Relaxed structures: TaW3S5Se3

One point defect at a time was put into TaW3S5Se3: S vacancy (site 2 of 5); Se-on-S antisite (site 2 of 5); Se vacancy (site 1 of 3). The perfect cell has 24 atoms. Its lattice was held, and the atoms relaxed.

TaW3S5Se3 (P1), relaxed in r2SCAN+D3(BJ):
24
Lattice="-1.1864 -3.2578 5.5175 -1.1864 3.2578 5.5175 -11.7017 1.6289 -5.3372" pbc="T T T"
Se -10.61 1.629 -3.247
Ta -9.36 1.629 -0.987
S -11.082 0.001 -0.424
S -11.082 3.259 -0.424
S -4.809 1.629 -0.022
S -8.021 0.001 0.235
W -3.495 0 1.184
W -9.944 -0.002 1.691
W -9.944 3.256 1.691
Se -11.797 1.629 2.271
Se -5.527 0 2.703
Se -5.527 3.258 2.703
S -8.678 -1.629 2.942
S -8.678 1.629 2.942
Se -2.268 0 3.407
W -4.105 -1.629 4.011
W -4.105 1.629 4.011
Ta -10.546 1.629 4.53
S -5.995 1.629 5.496
S -9.207 0.001 5.753
S -2.99 -1.629 6.14
S -2.99 1.629 6.14
W -4.681 0 6.702
Se -3.454 0 8.925

TaW3S5Se3 (P1), relaxed in rVV10:
24
Lattice="-1.2079 -3.3063 5.5961 -1.2079 3.3063 5.5961 -11.7912 1.6531 -5.3869" pbc="T T T"
Se -10.716 1.653 -3.281
Ta -9.436 1.653 -0.989
S -11.183 0.001 -0.416
S -11.183 3.307 -0.416
S -4.86 1.653 -0.012
S -8.079 0.001 0.254
W -3.527 0 1.211
W -10.033 -0.001 1.733
W -10.033 3.305 1.733
Se -11.924 1.653 2.315
Se -5.599 0 2.749
Se -5.599 3.306 2.749
S -8.747 -1.653 3.002
S -8.747 1.653 3.002
Se -2.274 0 3.47
W -4.147 -1.653 4.08
W -4.147 1.653 4.08
Ta -10.644 1.653 4.607
S -6.068 1.653 5.584
S -9.287 0.001 5.85
S -3.017 -1.653 6.241
S -3.017 1.653 6.241
W -4.735 0 6.807
Se -3.482 0 9.066

TaW3S5Se3 (P1), relaxed in r2SCAN+D3(BJ)-ATM:
24
Lattice="-1.1878 -3.2627 5.5254 -1.1878 3.2627 5.5254 -11.8133 1.6313 -5.366" pbc="T T T"
Se -10.694 1.631 -3.267
Ta -9.443 1.631 -1.004
S -11.165 0.001 -0.44
S -11.165 3.263 -0.44
S -4.837 1.631 -0.026
S -8.105 0.001 0.219
W -3.524 0 1.181
W -10.029 -0.001 1.677
W -10.029 3.261 1.677
Se -11.882 1.631 2.259
Se -5.556 0 2.703
Se -5.556 3.263 2.703
S -8.764 -1.631 2.929
S -8.764 1.631 2.929
Se -2.298 0 3.406
W -4.134 -1.631 4.012
W -4.134 1.631 4.012
Ta -10.631 1.631 4.521
S -6.025 1.631 5.5
S -9.293 0.001 5.745
S -3.02 -1.631 6.143
S -3.02 1.631 6.143
W -4.712 0 6.706
Se -3.486 0 8.932

A neutral S vacancy (site 2 of 5) in TaW3S5Se3 (P1), 24-atom cell, relaxed in r2SCAN+D3(BJ):
23
Lattice="-1.1864 -3.2578 5.5175 -1.1864 3.2578 5.5175 -11.7017 1.6289 -5.3372" pbc="T T T"
Se -10.593 1.663 -3.203
Ta -9.369 1.524 -0.91
S -11.192 0 -0.428
S -11.042 3.258 -0.414
S -4.804 1.627 -0.044
W -3.486 0 1.162
W -9.919 0 1.609
W -9.953 3.258 1.751
Se -11.779 1.595 2.315
Se -5.519 0 2.678
Se -5.521 3.258 2.683
S -8.69 -1.598 2.951
S -8.69 1.598 2.951
Se -2.262 0.001 3.385
W -4.097 -1.629 3.989
W -4.098 1.629 3.989
Ta -10.555 1.733 4.607
S -5.99 1.631 5.474
S -9.239 0 5.775
S -2.982 -1.627 6.118
S -2.981 1.628 6.119
W -4.677 0 6.68
Se -3.449 -0.001 8.902

A neutral S vacancy (site 2 of 5) in TaW3S5Se3 (P1), 24-atom cell, relaxed in rVV10:
23
Lattice="-1.2079 -3.3063 5.5961 -1.2079 3.3063 5.5961 -11.7912 1.6531 -5.3869" pbc="T T T"
Se -10.694 1.685 -3.239
Ta -9.442 1.547 -0.91
S -11.294 0 -0.423
S -11.139 3.307 -0.409
S -4.857 1.651 -0.033
W -3.519 0 1.19
W -10.005 0 1.647
W -10.037 3.307 1.787
Se -11.902 1.622 2.358
Se -5.593 0 2.726
Se -5.594 3.306 2.731
S -8.759 -1.623 3.01
S -8.759 1.623 3.01
Se -2.269 0.001 3.449
W -4.142 -1.653 4.06
W -4.142 1.653 4.061
Ta -10.649 1.76 4.686
S -6.065 1.655 5.564
S -9.316 0 5.869
S -3.011 -1.652 6.221
S -3.01 1.652 6.222
W -4.731 0 6.787
Se -3.478 -0.001 9.045

A neutral S vacancy (site 2 of 5) in TaW3S5Se3 (P1), 24-atom cell, relaxed in r2SCAN+D3(BJ)-ATM:
23
Lattice="-1.1878 -3.2627 5.5254 -1.1878 3.2627 5.5254 -11.8133 1.6313 -5.366" pbc="T T T"
Se -10.678 1.665 -3.223
Ta -9.454 1.526 -0.929
S -11.277 0 -0.444
S -11.127 3.263 -0.43
S -4.831 1.63 -0.049
W -3.515 0 1.158
W -10.006 0 1.596
W -10.039 3.263 1.737
Se -11.866 1.597 2.303
Se -5.548 0 2.678
Se -5.55 3.263 2.682
S -8.776 -1.601 2.938
S -8.776 1.6 2.938
Se -2.291 0.001 3.384
W -4.127 -1.631 3.99
W -4.128 1.631 3.99
Ta -10.642 1.736 4.597
S -6.019 1.633 5.477
S -9.327 0 5.767
S -3.012 -1.63 6.122
S -3.012 1.63 6.122
W -4.707 0 6.684
Se -3.48 -0.001 8.909

A neutral Se-on-S antisite (site 2 of 5) in TaW3S5Se3 (P1), 24-atom cell, relaxed in r2SCAN+D3(BJ):
24
Lattice="-1.1864 -3.2578 5.5175 -1.1864 3.2578 5.5175 -11.7017 1.6289 -5.3372" pbc="T T T"
Se -10.64 1.613 -3.271
Ta -9.389 1.687 -1.015
S -11.148 3.258 -0.457
S -11.054 0 -0.432
S -4.794 1.631 -0.003
Se -7.914 0 0.239
W -3.483 0 1.204
W -9.97 3.257 1.633
W -9.978 0 1.719
Se -11.827 1.645 2.246
Se -5.512 0 2.728
Se -5.514 3.258 2.721
S -8.708 -1.649 2.92
S -8.708 1.649 2.92
Se -2.255 -0.001 3.426
W -4.09 -1.63 4.031
W -4.09 1.63 4.03
Ta -10.575 1.571 4.502
S -5.98 1.627 5.514
S -9.204 0 5.736
S -2.977 -1.63 6.16
S -2.977 1.63 6.158
W -4.667 0 6.721
Se -3.44 0.001 8.944

A neutral Se-on-S antisite (site 2 of 5) in TaW3S5Se3 (P1), 24-atom cell, relaxed in r2SCAN+D3(BJ)-ATM:
24
Lattice="-1.1878 -3.2627 5.5254 -1.1878 3.2627 5.5254 -11.8133 1.6313 -5.366" pbc="T T T"
Se -10.725 1.617 -3.291
Ta -9.473 1.686 -1.032
S -11.229 3.263 -0.471
S -11.138 0 -0.448
S -4.822 1.633 -0.008
Se -7.995 0 0.225
W -3.512 0 1.199
W -10.056 3.262 1.622
W -10.063 0 1.704
Se -11.913 1.646 2.234
Se -5.541 0 2.726
Se -5.543 3.263 2.72
S -8.794 -1.65 2.908
S -8.794 1.651 2.908
Se -2.285 -0.001 3.424
W -4.12 -1.632 4.031
W -4.119 1.632 4.03
Ta -10.66 1.576 4.493
S -6.009 1.63 5.517
S -9.293 0 5.728
S -3.007 -1.632 6.162
S -3.007 1.632 6.161
W -4.697 0 6.725
Se -3.471 0.001 8.95

A neutral Se vacancy (site 1 of 3) in TaW3S5Se3 (P1), 24-atom cell, relaxed in r2SCAN+D3(BJ):
23
Lattice="-1.1864 -3.2578 5.5175 -1.1864 3.2578 5.5175 -11.7017 1.6289 -5.3372" pbc="T T T"
Se -10.636 1.629 -3.224
Ta -9.378 1.63 -0.967
S -11.102 0.001 -0.404
S -11.103 3.259 -0.404
S -4.768 1.597 -0.061
S -8.043 0.001 0.255
W -3.486 0 1.214
W -9.965 -0.003 1.712
W -9.964 3.259 1.711
Se -11.816 1.63 2.289
Se -5.537 0 2.667
Se -5.496 3.257 2.722
S -8.697 -1.628 2.963
S -8.699 1.629 2.961
W -4.077 -1.566 3.963
W -4.076 1.565 3.963
Ta -10.566 1.628 4.551
S -5.954 1.661 5.457
S -9.226 0.001 5.773
S -2.977 -1.617 6.119
S -2.977 1.617 6.119
W -4.663 0 6.681
Se -3.441 0 8.895

A neutral Se vacancy (site 1 of 3) in TaW3S5Se3 (P1), 24-atom cell, relaxed in rVV10:
23
Lattice="-1.2079 -3.3063 5.5961 -1.2079 3.3063 5.5961 -11.7912 1.6531 -5.3869" pbc="T T T"
Se -10.744 1.653 -3.26
Ta -9.456 1.654 -0.969
S -11.206 0.001 -0.398
S -11.206 3.307 -0.397
S -4.815 1.621 -0.048
S -8.101 0.001 0.273
W -3.516 0 1.251
W -10.054 -0.004 1.751
W -10.053 3.308 1.751
Se -11.944 1.654 2.332
Se -5.615 0 2.713
Se -5.561 3.306 2.771
S -8.767 -1.652 3.022
S -8.77 1.653 3.02
W -4.114 -1.583 4.031
W -4.114 1.582 4.031
Ta -10.664 1.653 4.628
S -6.022 1.685 5.548
S -9.307 0.001 5.87
S -3.001 -1.643 6.223
S -3.001 1.642 6.223
W -4.712 0 6.788
Se -3.466 0 9.04

A neutral Se vacancy (site 1 of 3) in TaW3S5Se3 (P1), 24-atom cell, relaxed in r2SCAN+D3(BJ)-ATM:
23
Lattice="-1.1878 -3.2627 5.5254 -1.1878 3.2627 5.5254 -11.8133 1.6313 -5.366" pbc="T T T"
Se -10.716 1.631 -3.246
Ta -9.459 1.632 -0.985
S -11.183 0.001 -0.421
S -11.183 3.263 -0.421
S -4.801 1.599 -0.064
S -8.124 0.001 0.239
W -3.519 0 1.211
W -10.047 -0.003 1.697
W -10.046 3.263 1.696
Se -11.898 1.632 2.276
Se -5.571 0 2.667
Se -5.53 3.262 2.722
S -8.78 -1.631 2.949
S -8.782 1.632 2.947
W -4.111 -1.569 3.965
W -4.111 1.568 3.965
Ta -10.647 1.631 4.541
S -5.989 1.663 5.461
S -9.309 0.001 5.764
S -3.012 -1.62 6.123
S -3.012 1.619 6.123
W -4.698 0 6.686
Se -3.476 0 8.903
